Relaxed structures: Sn4S7Se

One point defect at a time was put into Sn4S7Se: S vacancy (site 3 of 7); Se-on-Sn antisite (site 3 of 4); Se-on-Sn antisite (site 4 of 4). The perfect cell has 24 atoms. Its lattice was held, and the atoms relaxed.

Sn4S7Se (P1), relaxed in r2SCAN+D3(BJ) (VASP):
24
Lattice="-1.5917 -3.6816 6.1671 1.5917 -3.6816 -6.1671 10.8174 1.8408 6.0784" pbc="T T T"
S 0.804 -1.841 -3.082
S 6.54 -1.84 -1.598
S 3.459 -3.681 -1.302
S 0 -3.682 -0.001
S 0 0 -0.001
Sn 4.598 -1.84 0.091
S 9.061 -1.841 1.245
S 5.747 -3.681 1.478
S 2.664 -5.522 1.784
S 2.664 -1.84 1.784
S -0.788 -1.841 3.085
Sn 3.807 -3.681 3.174
Sn 3.807 0 3.174
Sn 9.945 -1.841 3.65
Se 8.113 -3.682 4.281
Se 8.113 0 4.281
S 4.948 -1.84 4.569
S 1.867 -3.681 4.865
Sn 3.007 -1.84 6.258
Sn 9.137 -3.682 6.751
Sn 9.137 0 6.751
S 7.469 -1.841 7.412
S 4.156 -3.681 7.646
Sn 8.353 -1.841 9.817

Sn4S7Se (P1), relaxed in rev-vdW-DF2 (VASP):
24
Lattice="-1.604 -3.7102 6.2131 1.604 -3.7102 -6.2131 10.6763 1.8551 6.0658" pbc="T T T"
S 0.853 -1.856 -3.095
S 6.513 -1.855 -1.629
S 3.387 -3.71 -1.337
S 0.043 -3.711 0.012
S 0.043 0 0.012
Sn 4.545 -1.855 0.069
S 8.928 -1.856 1.204
S 5.715 -3.71 1.469
S 2.586 -5.565 1.772
S 2.586 -1.855 1.772
S -0.751 -1.856 3.118
Sn 3.747 -3.71 3.174
Sn 3.747 0 3.174
Sn 9.83 -1.856 3.628
Se 7.971 -3.711 4.258
Se 7.971 -0.001 4.258
S 4.909 -1.855 4.584
S 1.783 -3.71 4.876
Sn 2.941 -1.855 6.282
Sn 9.012 -3.711 6.751
Sn 9.012 0 6.751
S 7.324 -1.856 7.417
S 4.111 -3.71 7.682
Sn 8.226 -1.856 9.841

Sn4S7Se (P1), relaxed in LDA (CP2K):
24
Lattice="-1.5799 -3.6557 6.1219 1.5799 -3.6557 -6.1219 10.2611 1.8279 5.911" pbc="T T T"
S 0.881 -1.829 -3.038
S 6.312 -1.827 -1.634
S 3.232 -3.655 -1.345
S 0.083 -3.657 0.024
Sn 4.372 -1.827 0.039
S 0.083 -0.001 0.024
S 8.578 -1.829 1.132
S 5.527 -3.655 1.42
S 2.442 -5.482 1.717
S 2.442 -1.827 1.717
Sn 3.583 -3.655 3.097
S -0.699 -1.829 3.084
Sn 3.583 0.001 3.097
Sn 9.465 -1.829 3.521
Se 7.646 -3.657 4.144
Se 7.646 -0.001 4.144
S 4.732 -1.827 4.487
S 1.652 -3.655 4.777
Sn 2.792 -1.827 6.161
Sn 8.66 -3.657 6.597
Sn 8.66 -0.001 6.597
S 6.998 -1.829 7.254
S 3.947 -3.655 7.542
Sn 7.885 -1.829 9.643

A neutral S vacancy (site 3 of 7) in Sn4S7Se (P1), 24-atom cell, relaxed in r2SCAN+D3(BJ) (VASP):
23
Lattice="-1.5917 -3.6816 6.1671 1.5917 -3.6816 -6.1671 10.8174 1.8408 6.0784" pbc="T T T"
S 3.536 -3.623 -1.269
Sn 4.328 -1.814 0.201
S 9.034 -1.886 1.224
S 5.718 -3.645 1.476
S 2.738 -5.469 1.819
S 2.632 -1.51 1.952
Sn 3.598 -3.498 3.022
S 11.584 -0.04 2.986
Sn 4.383 0.206 3.423
Sn 9.905 -1.882 3.634
Se 8.08 -3.739 4.27
Se 8.069 -0.036 4.266
S 4.995 -2.154 4.573
S 1.811 -3.676 4.836
S 10.783 -1.87 6.062
S 10.792 1.807 6.066
Sn 3.039 -1.827 6.255
Sn 9.105 -3.718 6.739
Sn 9.112 -0.036 6.743
S 4.283 -3.834 7.366
S 7.441 -1.872 7.403
S 10.003 -0.027 9.16
Sn 8.33 -1.875 9.807

A neutral S vacancy (site 3 of 7) in Sn4S7Se (P1), 24-atom cell, relaxed in rev-vdW-DF2 (VASP):
23
Lattice="-1.604 -3.7102 6.2131 1.604 -3.7102 -6.2131 10.6763 1.8551 6.0658" pbc="T T T"
S 0.811 -1.892 -3.105
S 3.476 -3.654 -1.314
S 0.005 -3.732 -0.005
S 0.017 -0.024 0.003
Sn 4.274 -1.83 0.177
S 8.898 -1.898 1.177
S 5.684 -3.677 1.466
S 2.667 -5.525 1.816
S 2.568 -1.514 1.953
Sn 3.539 -3.531 3.025
S -0.779 -1.869 3.121
Sn 4.347 0.186 3.42
Sn 9.78 -1.891 3.612
Se 7.933 -3.772 4.247
Se 7.922 -0.026 4.246
S 4.964 -2.195 4.595
S 1.721 -3.703 4.847
Sn 2.973 -1.845 6.28
Sn 8.976 -3.739 6.739
Sn 8.99 -0.029 6.746
S 4.252 -3.875 7.383
S 7.294 -1.878 7.411
Sn 8.207 -1.882 9.833

A neutral S vacancy (site 3 of 7) in Sn4S7Se (P1), 24-atom cell, relaxed in LDA (CP2K):
23
Lattice="-1.5799 -3.6557 6.1219 1.5799 -3.6557 -6.1219 10.2611 1.8279 5.911" pbc="T T T"
S 0.839 -1.852 -3.044
S 3.313 -3.614 -1.328
S 0.045 -3.666 0.015
S 0.06 -0.01 0.02
Sn 4.126 -1.816 0.138
S 8.55 -1.861 1.11
S 5.501 -3.63 1.416
S 2.516 -5.455 1.751
S 2.431 -1.52 1.883
Sn 3.398 -3.499 2.954
S -0.725 -1.829 3.096
Sn 4.137 0.162 3.319
Sn 9.416 -1.852 3.511
Se 7.609 -3.707 4.137
Se 7.599 -0.015 4.136
S 4.79 -2.157 4.5
S 1.601 -3.669 4.739
Sn 2.822 -1.827 6.155
Sn 8.623 -3.672 6.589
Sn 8.64 -0.018 6.597
S 4.089 -3.818 7.253
S 6.966 -1.838 7.253
Sn 7.866 -1.843 9.64

A neutral Se-on-Sn antisite (site 3 of 4) in Sn4S7Se (P1), 24-atom cell, relaxed in r2SCAN+D3(BJ) (VASP):
24
Lattice="-1.5917 -3.6816 6.1671 1.5917 -3.6816 -6.1671 10.8174 1.8408 6.0784" pbc="T T T"
S 6.526 -1.839 -1.579
S 3.461 -3.665 -1.29
Se 4.595 -1.84 0.09
S 9.065 -1.844 1.244
S 5.741 -3.665 1.471
S 5.741 -0.013 1.471
S 2.67 -5.521 1.789
S 2.67 -1.839 1.773
S -0.786 -5.523 3.082
S -0.781 -1.843 3.085
Sn 3.805 -3.68 3.176
Sn 3.806 0.001 3.175
Sn 9.947 -1.842 3.647
Se 8.113 -3.684 4.275
Se 8.112 0 4.277
S 4.94 -1.839 4.57
S 1.869 -3.695 4.877
S 10.817 -1.843 6.075
S -1.59 -3.682 6.164
Sn 3.007 -1.84 6.261
Sn 9.137 -3.684 6.749
Sn 9.14 -0.001 6.749
S 7.47 -1.84 7.411
Sn 8.356 -1.843 9.815

A neutral Se-on-Sn antisite (site 3 of 4) in Sn4S7Se (P1), 24-atom cell, relaxed in rev-vdW-DF2 (VASP):
24
Lattice="-1.604 -3.7102 6.2131 1.604 -3.7102 -6.2131 10.6763 1.8551 6.0658" pbc="T T T"
S 6.502 -1.853 -1.607
S 3.392 -3.693 -1.323
S 0.039 -3.713 0.008
Se 4.545 -1.852 0.068
S 8.928 -1.859 1.202
S 5.713 -3.692 1.463
S 5.713 -0.016 1.462
S 2.598 -5.564 1.778
S 2.595 -1.854 1.76
S -0.753 -5.566 3.114
S -0.746 -1.857 3.118
Sn 3.75 -3.708 3.176
Sn 3.749 0 3.177
Sn 9.829 -1.856 3.624
Se 7.966 -3.713 4.251
Se 7.965 0 4.253
S 4.905 -1.854 4.586
S 1.789 -3.726 4.891
S -1.563 -3.71 6.221
Sn 2.946 -1.853 6.287
Sn 9.008 -3.713 6.748
Sn 9.012 0 6.748
S 7.321 -1.854 7.414
Sn 8.225 -1.857 9.838

A neutral Se-on-Sn antisite (site 3 of 4) in Sn4S7Se (P1), 24-atom cell, relaxed in LDA (CP2K):
24
Lattice="-1.5799 -3.6557 6.1219 1.5799 -3.6557 -6.1219 10.2611 1.8279 5.911" pbc="T T T"
S 6.301 -1.826 -1.613
S 3.237 -3.64 -1.332
S 0.078 -3.658 0.02
Se 4.371 -1.829 0.04
S 8.579 -1.833 1.131
S 5.522 -3.638 1.413
S 5.524 -0.015 1.414
S 2.455 -5.482 1.722
S 2.451 -1.827 1.706
S -0.702 -5.484 3.079
Sn 3.586 -3.654 3.101
S -0.69 -1.83 3.084
Sn 3.588 0.001 3.1
Sn 9.464 -1.828 3.517
Se 7.641 -3.659 4.135
Se 7.64 0.001 4.138
S 4.729 -1.827 4.489
S 1.657 -3.668 4.789
S -1.499 -3.655 6.143
Sn 2.798 -1.828 6.167
Sn 8.654 -3.658 6.594
Sn 8.66 0 6.594
S 6.994 -1.826 7.252
Sn 7.884 -1.83 9.641

A neutral Se-on-Sn antisite (site 4 of 4) in Sn4S7Se (P1), 24-atom cell, relaxed in r2SCAN+D3(BJ) (VASP):
24
Lattice="-1.5917 -3.6816 6.1671 1.5917 -3.6816 -6.1671 10.8174 1.8408 6.0784" pbc="T T T"
S 6.534 -1.842 -1.59
S 3.452 -3.682 -1.289
Sn 4.597 -1.844 0.104
S 9.067 -1.854 1.224
S 5.743 -3.685 1.491
S 5.748 -0.001 1.496
S 2.657 -5.525 1.791
S 2.661 -1.842 1.794
S -0.791 -5.52 3.065
S -0.768 -1.839 3.1
Sn 3.799 -3.683 3.184
Sn 3.798 -0.003 3.185
Sn 9.976 -1.859 3.633
Se 8.125 -3.679 4.267
Se 8.127 0.002 4.306
S 4.942 -1.843 4.581
S 1.862 -3.684 4.881
S 10.799 -1.815 6.074
S 10.799 1.819 6.074
Sn 3.003 -1.842 6.269
Sn 9.14 -3.68 6.733
Se 9.111 0.001 6.705
S 7.475 -1.825 7.391
Sn 8.383 -1.818 9.8

A neutral Se-on-Sn antisite (site 4 of 4) in Sn4S7Se (P1), 24-atom cell, relaxed in rev-vdW-DF2 (VASP):
24
Lattice="-1.604 -3.7102 6.2131 1.604 -3.7102 -6.2131 10.6763 1.8551 6.0658" pbc="T T T"
S 6.509 -1.854 -1.622
S 3.382 -3.71 -1.325
S 0.024 -3.684 0.01
S 0.022 -0.026 0.01
Sn 4.546 -1.857 0.081
S 8.933 -1.873 1.181
S 5.713 -3.712 1.482
S 5.719 0.001 1.488
S 2.581 -5.567 1.777
S 2.586 -1.854 1.781
S -0.756 -5.565 3.099
S -0.734 -1.855 3.128
Sn 3.74 -3.709 3.183
Sn 3.741 -0.002 3.185
Sn 9.857 -1.874 3.614
Se 7.983 -3.71 4.247
Se 7.981 0 4.282
S 4.905 -1.857 4.595
S 1.78 -3.711 4.892
Sn 2.94 -1.854 6.293
Sn 9.016 -3.708 6.734
Se 8.987 0.003 6.711
S 7.328 -1.837 7.394
Sn 8.251 -1.837 9.825

A neutral Se-on-Sn antisite (site 4 of 4) in Sn4S7Se (P1), 24-atom cell, relaxed in LDA (CP2K):
24
Lattice="-1.5799 -3.6557 6.1219 1.5799 -3.6557 -6.1219 10.2611 1.8279 5.911" pbc="T T T"
S 6.307 -1.826 -1.63
S 3.226 -3.655 -1.336
S 0.066 -3.635 0.024
Sn 4.374 -1.829 0.05
S 0.065 -0.022 0.024
S 8.585 -1.847 1.112
S 5.525 -3.657 1.429
S 5.534 0.002 1.436
S 2.437 -5.485 1.718
S 2.444 -1.825 1.723
S -0.704 -5.484 3.069
Sn 3.577 -3.654 3.104
S -0.69 -1.829 3.085
Sn 3.579 -0.001 3.106
Sn 9.485 -1.842 3.513
Se 7.659 -3.656 4.137
Se 7.651 -0.001 4.159
S 4.728 -1.829 4.496
S 1.648 -3.655 4.79
Sn 2.792 -1.826 6.17
Sn 8.667 -3.656 6.584
Se 8.638 0 6.572
S 7.005 -1.811 7.235
Sn 7.904 -1.815 9.634
